Relaxed structures: TaWN2

The amount of O in TaWN2 was varied, by putting it in place of one N atom (next to 4 Ta and 2 W) in cells of 32, 16 and 8 atoms. In each cell the atoms and the lattice relaxed.

O substituting for N (next to 4 Ta and 2 W) in TaWN2 (Pmm2), 6.25% O, relaxed in r2SCAN (VASP):
{"group": "Fmm2", "cell": {"a": 11.524, "b": 11.607, "c": 10.145}, "sites": [["N", "4a", 0, 0, 0.3371], ["N", "8b", 0.25, 0.25, 0.333], ["N", "8c", 0, 0.1219, 0.0875], ["N", "8c", 0, 0.128, 0.5793], ["N", "8c", 0, 0.2476, 0.8339], ["N", "8d", 0.2469, 0, 0.8373], ["N", "16e", 0.2478, 0.1272, 0.5834], ["O", "4a", 0, 0, 0.7941], ["Ta", "16e", 0.1253, 0.1254, 0.252], ["Ta", "16e", 0.1262, 0.126, 0.7468], ["W", "8d", 0.1252, 0, 0.5], ["W", "8d", 0.1253, 0, 0.014], ["W", "16e", 0.1246, 0.2482, 0.0008]]}

O substituting for N (next to 4 Ta and 2 W) in TaWN2 (Pmm2), 6.25% O, relaxed in PBEsol (VASP):
{"group": "Fmm2", "cell": {"a": 11.471, "b": 11.544, "c": 10.086}, "sites": [["N", "4a", 0, 0, 0.3369], ["N", "8b", 0.25, 0.25, 0.3334], ["N", "8c", 0, 0.1216, 0.0862], ["N", "8c", 0, 0.1276, 0.5797], ["N", "8c", 0, 0.248, 0.8343], ["N", "8d", 0.2474, 0, 0.8375], ["N", "16e", 0.2479, 0.1268, 0.5834], ["O", "4a", 0, 0, 0.7968], ["Ta", "16e", 0.1252, 0.1253, 0.2518], ["Ta", "16e", 0.1262, 0.1259, 0.7473], ["W", "8d", 0.1248, 0, 0.4999], ["W", "8d", 0.1265, 0, 0.0122], ["W", "16e", 0.1247, 0.2482, 0.0007]]}

O substituting for N (next to 4 Ta and 2 W) in TaWN2 (Pmm2), 12.5% O, relaxed in r2SCAN (VASP):
{"group": "Fmm2", "cell": {"a": 5.787, "b": 11.566, "c": 10.189}, "sites": [["N", "4a", 0, 0, 0.3347], ["N", "8b", 0.25, 0.25, 0.0852], ["N", "8c", 0, 0.2493, 0.8353], ["N", "8d", 0.2457, 0, 0.0836], ["O", "4a", 0, 0, 0.8061], ["Ta", "16e", 0.2473, 0.1265, 0.2486], ["W", "8c", 0, 0.1249, 0.0123], ["W", "8c", 0, 0.1252, 0.4994]]}

O substituting for N (next to 4 Ta and 2 W) in TaWN2 (Pmm2), 12.5% O, relaxed in PBEsol (VASP):
{"group": "Fmm2", "cell": {"a": 5.759, "b": 11.509, "c": 10.125}, "sites": [["N", "4a", 0, 0, 0.3354], ["N", "8b", 0.25, 0.25, 0.0852], ["N", "8c", 0, 0.2491, 0.836], ["N", "8d", 0.2452, 0, 0.0829], ["O", "4a", 0, 0, 0.8062], ["Ta", "16e", 0.2477, 0.1264, 0.249], ["W", "8c", 0, 0.125, 0.4997], ["W", "8c", 0, 0.1258, 0.0108]]}

O substituting for N (next to 4 Ta and 2 W) in TaWN2 (Pmm2), 25% O, relaxed in r2SCAN (VASP):
8
Lattice="2.8808 2.936 0 -2.8808 2.936 0 0 2.936 5.0798" pbc="T T T"
N 0 2.936 1.647
O 0 5.872 1.899
Ta -1.44 4.404 2.571
Ta 1.44 4.404 2.571
N -1.474 5.872 4.224
N 1.474 5.872 4.224
W 0 4.435 4.978
W 0 7.308 4.978

O substituting for N (next to 4 Ta and 2 W) in TaWN2 (Pmm2), 25% O, relaxed in PBEsol (VASP):
8
Lattice="2.8667 2.915 0 -2.8667 2.915 0 0 2.915 5.0668" pbc="T T T"
N 0 2.915 1.631
O 0 5.83 1.919
Ta -1.433 4.372 2.555
Ta 1.433 4.372 2.555
N -1.47 5.83 4.213
N 1.47 5.83 4.213
W 0 4.404 4.97
W 0 7.256 4.97

O substituting for N (next to 4 Ta and 2 W) in TaWN2 (Pmm2), 25% O, relaxed in PBE (GPAW):
8
Lattice="2.8937 2.9289 0 -2.8937 2.9289 0 0 2.9289 5.1486" pbc="T T T"
N 0 2.929 1.642
O 0 5.858 2.007
Ta -1.447 4.393 2.591
Ta 1.447 4.393 2.591
N -1.499 5.858 4.279
N 1.499 5.858 4.279
W 0 4.426 5.035
W 0 7.29 5.035
